Relaxed structures: ScAgAlSn

In ScAgAlSn, every Ag atom was replaced by Li, Cu or Zn. Each began in the structure of ScAgAlSn, and the atoms and the lattice relaxed within its symmetry.

ScAgAlSn (Pmmm), relaxed in PBEsol (our DFT code):
{"group": "Pmmm", "cell": {"a": 4.153, "b": 4.184, "c": 4.353}, "sites": [["Ag", "1g", 0, 0.5, 0.5], ["Al", "1d", 0.5, 0, 0.5], ["Sc", "1a", 0, 0, 0], ["Sn", "1f", 0.5, 0.5, 0]]}

ScAgAlSn (Pmmm), relaxed in LDA (VASP):
{"group": "Pmmm", "cell": {"a": 4.108, "b": 4.142, "c": 4.313}, "sites": [["Ag", "1g", 0, 0.5, 0.5], ["Al", "1d", 0.5, 0, 0.5], ["Sc", "1a", 0, 0, 0], ["Sn", "1f", 0.5, 0.5, 0]]}

ScAgAlSn (Pmmm), relaxed in OFR2 (VASP):
{"group": "Pmmm", "cell": {"a": 4.169, "b": 4.192, "c": 4.355}, "sites": [["Ag", "1g", 0, 0.5, 0.5], ["Al", "1d", 0.5, 0, 0.5], ["Sc", "1a", 0, 0, 0], ["Sn", "1f", 0.5, 0.5, 0]]}

ScAgAlSn (Pmmm), relaxed in HSE06 (our DFT code):
{"group": "Pmmm", "cell": {"a": 4.208, "b": 4.222, "c": 4.399}, "sites": [["Ag", "1d", 0.5, 0, 0.5], ["Al", "1g", 0, 0.5, 0.5], ["Sc", "1a", 0, 0, 0], ["Sn", "1f", 0.5, 0.5, 0]]}

ScAgAlSn (Pmmm), relaxed in HSE12s (our DFT code):
{"group": "Pmmm", "cell": {"a": 4.212, "b": 4.237, "c": 4.398}, "sites": [["Ag", "1d", 0.5, 0, 0.5], ["Al", "1g", 0, 0.5, 0.5], ["Sc", "1a", 0, 0, 0], ["Sn", "1f", 0.5, 0.5, 0]]}

ScLiAlSn (Pmmm), relaxed in PBEsol (our DFT code):
{"group": "Pmmm", "cell": {"a": 4.18, "b": 4.215, "c": 4.226}, "sites": [["Al", "1f", 0.5, 0.5, 0], ["Li", "1g", 0, 0.5, 0.5], ["Sc", "1a", 0, 0, 0], ["Sn", "1d", 0.5, 0, 0.5]]}

ScLiAlSn (Pmmm), relaxed in OFR2 (VASP):
{"group": "Pmmm", "cell": {"a": 4.2, "b": 4.224, "c": 4.228}, "sites": [["Al", "1f", 0.5, 0.5, 0], ["Li", "1g", 0, 0.5, 0.5], ["Sc", "1a", 0, 0, 0], ["Sn", "1d", 0.5, 0, 0.5]]}

ScLiAlSn (Pmmm), relaxed in HSE06 (our DFT code):
{"group": "Pmmm", "cell": {"a": 4.233, "b": 4.237, "c": 4.239}, "sites": [["Al", "1f", 0.5, 0.5, 0], ["Li", "1g", 0, 0.5, 0.5], ["Sc", "1a", 0, 0, 0], ["Sn", "1d", 0.5, 0, 0.5]]}

ScLiAlSn (Pmmm), relaxed in HSE12s (our DFT code):
{"group": "Pmmm", "cell": {"a": 4.237, "b": 4.239, "c": 4.242}, "sites": [["Al", "1d", 0.5, 0, 0.5], ["Li", "1f", 0.5, 0.5, 0], ["Sc", "1a", 0, 0, 0], ["Sn", "1g", 0, 0.5, 0.5]]}

ScCuAlSn (Pmmm), relaxed in PBEsol (our DFT code):
{"group": "Pmmm", "cell": {"a": 4.063, "b": 4.116, "c": 4.16}, "sites": [["Al", "1d", 0.5, 0, 0.5], ["Cu", "1g", 0, 0.5, 0.5], ["Sc", "1a", 0, 0, 0], ["Sn", "1f", 0.5, 0.5, 0]]}

ScCuAlSn (Pmmm), relaxed in OFR2 (VASP):
{"group": "Pmmm", "cell": {"a": 4.081, "b": 4.119, "c": 4.163}, "sites": [["Al", "1d", 0.5, 0, 0.5], ["Cu", "1g", 0, 0.5, 0.5], ["Sc", "1a", 0, 0, 0], ["Sn", "1f", 0.5, 0.5, 0]]}

ScCuAlSn (Pmmm), relaxed in HSE06 (our DFT code):
{"group": "Pmmm", "cell": {"a": 4.139, "b": 4.15, "c": 4.193}, "sites": [["Al", "1d", 0.5, 0, 0.5], ["Cu", "1g", 0, 0.5, 0.5], ["Sc", "1a", 0, 0, 0], ["Sn", "1f", 0.5, 0.5, 0]]}

ScCuAlSn (Pmmm), relaxed in HSE12s (our DFT code):
{"group": "Pmmm", "cell": {"a": 4.152, "b": 4.158, "c": 4.2}, "sites": [["Al", "1g", 0, 0.5, 0.5], ["Cu", "1d", 0.5, 0, 0.5], ["Sc", "1a", 0, 0, 0], ["Sn", "1f", 0.5, 0.5, 0]]}

ScZnAlSn (Pmmm), relaxed in PBEsol (our DFT code):
{"group": "Pmmm", "cell": {"a": 4.14, "b": 4.189, "c": 4.209}, "sites": [["Al", "1f", 0.5, 0.5, 0], ["Sc", "1a", 0, 0, 0], ["Sn", "1d", 0.5, 0, 0.5], ["Zn", "1g", 0, 0.5, 0.5]]}

ScZnAlSn (Pmmm), relaxed in LDA (VASP):
{"group": "Pmmm", "cell": {"a": 4.094, "b": 4.148, "c": 4.163}, "sites": [["Al", "1f", 0.5, 0.5, 0], ["Sc", "1a", 0, 0, 0], ["Sn", "1d", 0.5, 0, 0.5], ["Zn", "1g", 0, 0.5, 0.5]]}

ScZnAlSn (Pmmm), relaxed in OFR2 (VASP):
{"group": "Pmmm", "cell": {"a": 4.151, "b": 4.189, "c": 4.212}, "sites": [["Al", "1f", 0.5, 0.5, 0], ["Sc", "1a", 0, 0, 0], ["Sn", "1d", 0.5, 0, 0.5], ["Zn", "1g", 0, 0.5, 0.5]]}

ScZnAlSn (Pmmm), relaxed in HSE06 (our DFT code):
{"group": "Pmmm", "cell": {"a": 4.186, "b": 4.235, "c": 4.256}, "sites": [["Al", "1d", 0.5, 0, 0.5], ["Sc", "1a", 0, 0, 0], ["Sn", "1f", 0.5, 0.5, 0], ["Zn", "1g", 0, 0.5, 0.5]]}

ScZnAlSn (Pmmm), relaxed in HSE12s (our DFT code):
{"group": "Pmmm", "cell": {"a": 4.196, "b": 4.243, "c": 4.263}, "sites": [["Al", "1d", 0.5, 0, 0.5], ["Sc", "1a", 0, 0, 0], ["Sn", "1f", 0.5, 0.5, 0], ["Zn", "1g", 0, 0.5, 0.5]]}

ScLiAlSn (Pmmm), held on the lattice of ScAgAlSn, relaxed in r2SCAN (our DFT code):
{"group": "Pmmm", "cell": {"a": 4.201, "b": 4.215, "c": 4.38}, "sites": [["Al", "1d", 0.5, 0, 0.5], ["Li", "1g", 0, 0.5, 0.5], ["Sc", "1a", 0, 0, 0], ["Sn", "1f", 0.5, 0.5, 0]]}

ScLiAlSn (Pmmm), held on the lattice of ScAgAlSn, relaxed in PBEsol (our DFT code):
{"group": "Pmmm", "cell": {"a": 4.153, "b": 4.184, "c": 4.353}, "sites": [["Al", "1d", 0.5, 0, 0.5], ["Li", "1g", 0, 0.5, 0.5], ["Sc", "1a", 0, 0, 0], ["Sn", "1f", 0.5, 0.5, 0]]}

ScLiAlSn (Pmmm), held on the lattice of ScAgAlSn, relaxed in OFR2 (VASP):
{"group": "Pmmm", "cell": {"a": 4.169, "b": 4.192, "c": 4.355}, "sites": [["Al", "1d", 0.5, 0, 0.5], ["Li", "1g", 0, 0.5, 0.5], ["Sc", "1a", 0, 0, 0], ["Sn", "1f", 0.5, 0.5, 0]]}

ScLiAlSn (Pmmm), held on the lattice of ScAgAlSn, relaxed in HSE06 (our DFT code):
{"group": "Pmmm", "cell": {"a": 4.208, "b": 4.222, "c": 4.399}, "sites": [["Al", "1g", 0, 0.5, 0.5], ["Li", "1d", 0.5, 0, 0.5], ["Sc", "1a", 0, 0, 0], ["Sn", "1f", 0.5, 0.5, 0]]}

ScLiAlSn (Pmmm), held on the lattice of ScAgAlSn, relaxed in HSE12s (our DFT code):
{"group": "Pmmm", "cell": {"a": 4.212, "b": 4.237, "c": 4.398}, "sites": [["Al", "1g", 0, 0.5, 0.5], ["Li", "1d", 0.5, 0, 0.5], ["Sc", "1a", 0, 0, 0], ["Sn", "1f", 0.5, 0.5, 0]]}
